Relaxed structures: Hf6Zr2N

Films of Hf6Zr2N with (111) faces were cut to different thicknesses. Each has the bulk's composition, and bare surfaces. Indices refer to the conventional cell of the ordered crystal (Fm-3m). The in-plane lattice was held at the bulk's, and all atoms relaxed.

The (111) surface of Hf6Zr2N (Fm-3m), 5.1 Å film, relaxed in r2SCAN:
9
Lattice="6.3702 0 0 -3.1851 5.5168 0 0 0 15.5818" pbc="T T F"
Hf 3.185 0.075 6.547
Hf 1.658 2.721 6.547
Hf 4.712 2.721 6.547
Zr 0 0 6.802
N 3.185 1.839 7.791
Zr 0 3.678 8.78
Hf 1.658 0.957 9.035
Hf 4.712 0.957 9.035
Hf 3.185 3.602 9.035

The (111) surface of Hf6Zr2N (Fm-3m), 5.1 Å film, relaxed in PBEsol:
9
Lattice="6.2963 0 0 -3.1482 5.4528 0 0 0 15.5818" pbc="T T F"
Hf 3.148 0.061 6.554
Hf 1.627 2.696 6.554
Hf 4.67 2.696 6.554
Zr 0 0 6.799
N 3.148 1.818 7.791
Zr 0 3.635 8.783
Hf 1.627 0.939 9.028
Hf 4.67 0.939 9.028
Hf 3.148 3.575 9.028

The (111) surface of Hf6Zr2N (Fm-3m), 10.3 Å film, relaxed in r2SCAN:
18
Lattice="6.3702 0 0 -3.1851 5.5168 0 0 0 20.7227" pbc="T T F"
Hf 3.185 0.056 6.542
Hf 1.641 2.73 6.542
Hf 4.729 2.73 6.542
Zr 0 0 6.564
N 3.185 1.839 7.817
Hf 1.574 0.909 9.037
Hf 4.796 0.909 9.037
Zr 0 3.678 8.959
Hf 3.185 3.699 9.037
Hf 0 1.818 11.685
Hf -1.611 4.608 11.685
Hf 1.611 4.608 11.685
Zr 3.185 1.839 11.764
N 0 3.678 12.906
Zr 0 0 14.159
Hf -1.544 2.787 14.181
Hf 1.544 2.787 14.181
Hf 0 5.46 14.181

The (111) surface of Hf6Zr2N (Fm-3m), 10.3 Å film, relaxed in PBEsol:
18
Lattice="6.2963 0 0 -3.1482 5.4528 0 0 0 20.7227" pbc="T T F"
Zr 0 0 6.626
Hf 3.148 0.052 6.58
Hf 1.619 2.7 6.58
Hf 4.677 2.7 6.58
N 3.148 1.818 7.845
Zr 0 3.635 8.973
Hf 1.558 0.899 9.068
Hf 4.739 0.899 9.068
Hf 3.148 3.654 9.068
Hf 0 1.799 11.655
Hf -1.59 4.553 11.655
Hf 1.59 4.553 11.655
Zr 3.148 1.818 11.75
N 0 3.635 12.877
Zr 0 0 14.096
Hf -1.529 2.752 14.143
Hf 1.529 2.752 14.143
Hf 0 5.401 14.143

The (111) surface of Hf6Zr2N (Fm-3m), 15.4 Å film, relaxed in r2SCAN:
27
Lattice="6.3702 0 0 -3.1851 5.5168 0 0 0 25.8635" pbc="T T F"
Zr 0 0 6.527
Hf 3.185 0.064 6.506
Hf 1.648 2.726 6.506
Hf 4.722 2.726 6.506
N 3.185 1.839 7.788
Zr 0 3.678 8.949
Hf 1.575 0.909 9.017
Hf 4.796 0.909 9.017
Hf 3.185 3.699 9.017
Hf 0 1.829 11.643
Hf -1.601 4.602 11.643
Hf 1.601 4.602 11.643
Zr 3.185 1.839 11.666
N 0 3.678 12.932
Zr 0 0 14.197
Hf 3.185 0.01 14.22
Hf 1.601 2.753 14.22
Hf 4.769 2.753 14.22
Hf 1.61 0.93 16.847
Hf 4.76 0.93 16.847
Hf 3.185 3.657 16.847
Zr 0 3.678 16.914
N 0 0 18.075
Zr 3.185 1.839 19.336
Hf 0 1.775 19.358
Hf -1.648 4.63 19.358
Hf 1.648 4.63 19.358

The (111) surface of Hf6Zr2N (Fm-3m), 15.4 Å film, relaxed in PBEsol:
27
Lattice="6.2963 0 0 -3.1482 5.4528 0 0 0 25.8635" pbc="T T F"
Zr 0 0 6.623
Hf 3.148 0.058 6.57
Hf 1.624 2.697 6.57
Hf 4.672 2.697 6.57
N 3.148 1.818 7.843
Zr 0 3.635 8.99
Hf 1.559 0.9 9.075
Hf 4.737 0.9 9.075
Hf 3.148 3.652 9.075
Hf 0 1.805 11.647
Hf -1.585 4.55 11.647
Hf 1.585 4.55 11.647
Zr 3.148 1.818 11.668
N 0 3.635 12.932
Zr 0 0 14.196
Hf 3.148 0.013 14.216
Hf 1.585 2.72 14.216
Hf 4.711 2.72 14.216
Hf 1.589 0.917 16.789
Hf 4.707 0.917 16.789
Hf 3.148 3.618 16.789
Zr 0 3.635 16.874
N 0 0 18.021
Zr 3.148 1.818 19.24
Hf 0 1.76 19.293
Hf -1.624 4.573 19.293
Hf 1.624 4.573 19.293

The (111) surface of Hf6Zr2N (Fm-3m), 20.6 Å film, relaxed in r2SCAN:
36
Lattice="6.3702 0 0 -3.1851 5.5168 0 0 0 31.0044" pbc="T T F"
Zr 0 0 6.512
Hf 3.185 0.063 6.478
Hf 1.647 2.727 6.478
Hf 4.723 2.727 6.478
N 3.185 1.839 7.757
Zr 0 3.678 8.921
Hf 1.578 0.911 8.99
Hf 4.792 0.911 8.99
Hf 3.185 3.694 8.99
Hf 0 1.833 11.618
Zr 3.185 1.839 11.628
Hf -1.598 4.601 11.618
Hf 1.598 4.601 11.618
N 0 3.678 12.903
Zr 0 0 14.192
Hf 3.185 0.008 14.203
Hf 1.599 2.754 14.203
Hf 4.771 2.754 14.203
Hf 1.599 0.923 16.801
Hf 4.771 0.923 16.801
Zr 0 3.678 16.813
Hf 3.185 3.67 16.801
N 0 0 18.101
Hf 0 1.845 19.387
Zr 3.185 1.839 19.377
Hf -1.587 4.594 19.387
Hf 1.587 4.594 19.387
Hf -1.578 2.767 22.014
Hf 1.578 2.767 22.014
Hf 0 5.5 22.014
Zr 0 0 22.083
N 3.185 1.839 23.247
Hf 1.647 0.951 24.526
Hf 4.723 0.951 24.526
Hf 3.185 3.615 24.526
Zr 0 3.678 24.492

The (111) surface of Hf6Zr2N (Fm-3m), 20.6 Å film, relaxed in PBEsol:
36
Lattice="6.2963 0 0 -3.1482 5.4528 0 0 0 31.0044" pbc="T T F"
Zr 0 0 6.628
Hf 3.148 0.057 6.571
Hf 1.623 2.698 6.571
Hf 4.673 2.698 6.571
N 3.148 1.818 7.841
Zr 0 3.635 8.984
Hf 1.56 0.901 9.074
Hf 4.736 0.901 9.074
Hf 3.148 3.651 9.074
Hf 0 1.807 11.65
Zr 3.148 1.818 11.664
Hf -1.584 4.549 11.65
Hf 1.584 4.549 11.65
N 0 3.635 12.93
Zr 0 0 14.209
Hf 3.148 0.012 14.223
Hf 1.584 2.72 14.223
Hf 4.712 2.72 14.223
Hf 1.584 0.915 16.782
Hf 4.712 0.915 16.782
Zr 0 3.635 16.795
Hf 3.148 3.623 16.782
N 0 0 18.074
Zr 3.148 1.818 19.34
Hf 0 1.829 19.354
Hf -1.565 4.538 19.354
Hf 1.565 4.538 19.354
Hf -1.56 2.734 21.931
Hf 1.56 2.734 21.931
Hf 0 5.437 21.931
Zr 0 0 22.02
N 3.148 1.818 23.164
Hf 1.623 0.937 24.433
Hf 4.673 0.937 24.433
Zr 0 3.635 24.377
Hf 3.148 3.579 24.433
